Crystal record: ZnSiPBi (R3m)

The starting structure is that of GaP (F-43m), with Ga replaced by equal parts of Zn and Si and half of the P replaced by Bi in one ordered arrangement.

The geometry is from PBE (VASP, 450 eV cutoff) under symmetry constraints.

Computing times, on virtual CPUs of a shared server
Method | k-points | One run
PBE (VASP) | 11×11×11 | not given
r2SCAN (GPAW) | 11×11×11 | 24 min on 2 CPUs
One run is the wall time to compute the 4-atom cell from scratch, at fixed geometry with those k-points, plus any analysis of its bands, orbitals and charges, which differs between methods.

A machine-learned potential finds that this structure, once disturbed, distorts and gains at least 108 meV per atom. The density of states is a broadened average over interpolated bands, and can be 20% or more from the value at the Fermi level itself. The formation energy's elemental references include orthorhombic P. The Fermi velocity is from interpolated bands, which at times puts it 10 to 20% too low. A review of the runs doubts the density of states and mean Fermi velocity, as the k-mesh, or the interpolation on it, may be too coarse.

The crystal is trigonal (R3m). Its primitive cell in fractional coordinates:
a, b, c = 7.421, 7.421, 7.421 Å; α, β, γ = 31.77°, 31.77°, 31.77°
Si 0.0091 0.0091 0.0091
P 0.3743 0.3743 0.3743
Zn 0.4854 0.4854 0.4854
Bi 0.8812 0.8812 0.8812

Method | Formation energy (eV/atom) | Volume per atom (Å³) | Density of states at E_F (states/eV per atom) | Mean Fermi velocity (10⁵ m/s)
PBE | 0.231 | 25.16 | 0.67 | 5.2

It has no band gap in PBE. With 15×15×15 k-points in place of 11×11×11, PBE gives a mean Fermi velocity of 4.7 × 10⁵ m/s. The machine-learned potential MACE-MPA-0 has no result, as it relaxes the crystal to another structure.

In PBE it is unstable against its elements.